Relaxed structures: LaPd4Sn2

Films of LaPd4Sn2 with (100) faces were cut to different thicknesses. Each has the bulk's composition, and bare surfaces. Indices refer to the conventional cell of the ordered crystal (P42/mnm). The in-plane lattice was held at the bulk's, and all atoms relaxed.

The (100) surface of LaPd4Sn2 (P42/mnm), 4.0 Å film, relaxed in PBEsol:
7
Lattice="8.0012 0 0 0 4.2267 0 0 0 16.4874" pbc="T T F"
Sn 6.093 2.113 6.524
Pd 4.855 0 7.266
Pd 2.855 2.113 7.502
La 0 0 8.244
Pd 5.146 2.113 8.986
Pd 3.146 0 9.221
Sn 1.908 2.113 9.963

The (100) surface of LaPd4Sn2 (P42/mnm), 8.0 Å film, relaxed in PBEsol:
14
Lattice="8.0012 0 0 0 4.2267 0 0 0 20.488" pbc="T T F"
Sn 5.872 2.113 7.094
Pd 2.747 2.113 7.59
La 0.816 0 7.703
Pd 4.469 0 7.86
Pd 7.459 2.113 9.378
Pd 4.608 2.113 9.63
Sn 2.033 2.113 10.225
Sn 6.034 0 10.263
Pd 0.607 0 10.858
Pd 3.459 0 11.11
Pd 0.469 2.113 12.628
La 4.816 2.113 12.785
Pd 6.748 0 12.898
Sn 1.871 0 13.394

The (100) surface of LaPd4Sn2 (P42/mnm), 12.0 Å film, relaxed in PBEsol:
21
Lattice="8.0012 0 0 0 4.2267 0 0 0 24.4885" pbc="T T F"
La 1.427 0 7.163
Sn 6.817 2.113 7.42
Pd 3.236 2.113 7.505
Pd 5.259 0 7.632
Pd 3.179 0 9.544
Pd 4.946 2.113 9.454
Sn 1.489 2.113 9.789
Sn 6.133 0 10.277
Pd 7.221 2.113 11.195
Pd 1.25 0 11.509
La 4.001 2.113 12.244
Pd 6.751 0 12.979
Pd 0.78 2.113 13.294
Sn 1.869 0 14.212
Sn 6.513 2.113 14.699
Pd 4.822 0 14.944
Pd 3.056 2.113 15.035
Pd 2.742 0 16.856
Pd 4.765 2.113 16.984
Sn 1.184 2.113 17.068
La 6.575 0 17.325
